Relaxed structures: TiNbO4

In TiNbO4, every Ti atom was replaced by V, Y or Ru. Each began in the structure of TiNbO4, and the atoms and the lattice relaxed within its symmetry.

RuNbO4 (I-4m2), spin-polarized, unstable to distortion according to a learned potential, relaxed in PBEsol (VASP):
{"group": "I-4m2", "cell": {"a": 3.967, "c": 8.956}, "sites": [["Nb", "2d", 0, 0.5, 0.75], ["O", "4e", 0, 0, 0.2331], ["O", "4f", 0, 0.5, 0.5277], ["Ru", "2a", 0, 0, 0]]}

YNbO4 (I-4m2), held on the lattice of TiNbO4, relaxed in PBEsol (VASP):
{"group": "I-4m2", "cell": {"a": 3.903, "c": 9.554}, "sites": [["Nb", "2d", 0, 0.5, 0.75], ["O", "4e", 0, 0, 0.2372], ["O", "4f", 0, 0.5, 0.5529], ["Y", "2a", 0, 0, 0]]}
